Computed properties of Ba4Ru4AsP3F4 (I4mm)

Ba4Ru4AsP3F4 was built from BaRuPF (P4/nmm) by replacing 25% of the P by As in an ordered pattern.

The geometry is from r2SCAN (VASP, 520 eV cutoff) under symmetry constraints. Values from PBEsol (GPAW) and the machine-learned potential PET-MAD-S 1.6 follow a separate relaxation.

Computing times, on virtual CPUs of a shared Intel Xeon server
Method | k-points | One run
r2SCAN (VASP) | 5×5×5 | not given
r2SCAN (GPAW) | 5×5×5 | 40 min on 8 CPUs
PBEsol (GPAW) | 5×5×5 | 5.7 min on 8 CPUs
PET-MAD-S 1.6 | n/a | under 1 s on 1 CPU
One run is the wall time to compute the 16-atom cell from scratch, at fixed geometry with those k-points, plus any analysis of its bands, orbitals and charges, which differs between methods.

The formation energy's elemental references include orthorhombic P.

Tetragonal, I4mm (No. 107), with a = 5.823 Å, c = 18.663 Å
F 8c (0.249, 0.249, 0.4998)
As 2a (0, 0, 0.1833)
P 2a (0, 0, 0.6908), 4b (0, 1/2, 0.3103)
Ru 8c (0.253, 0.253, 0.2517)
Ba 2a (0, 0, 0.9144), 2a (0, 0, 0.4129), 4b (0, 1/2, 0.0861)

Ba has 4 F at 2.61 to 2.62 Å.

Property | Method and value
Formation energy (eV/atom) | r2SCAN gives −2.210, PBEsol gives −1.987, PET-MAD-S 1.6 gives −2.219
Volume per atom (Å³) | r2SCAN gives 19.77, PBEsol gives 19.40, PET-MAD-S 1.6 gives 19.84
Bulk modulus (GPa) | PET-MAD-S 1.6 gives 71

It has no band gap in r2SCAN.

At 0 K, PET-MAD-S 1.6 finds no imaginary vibration in a supercell of 64 atoms.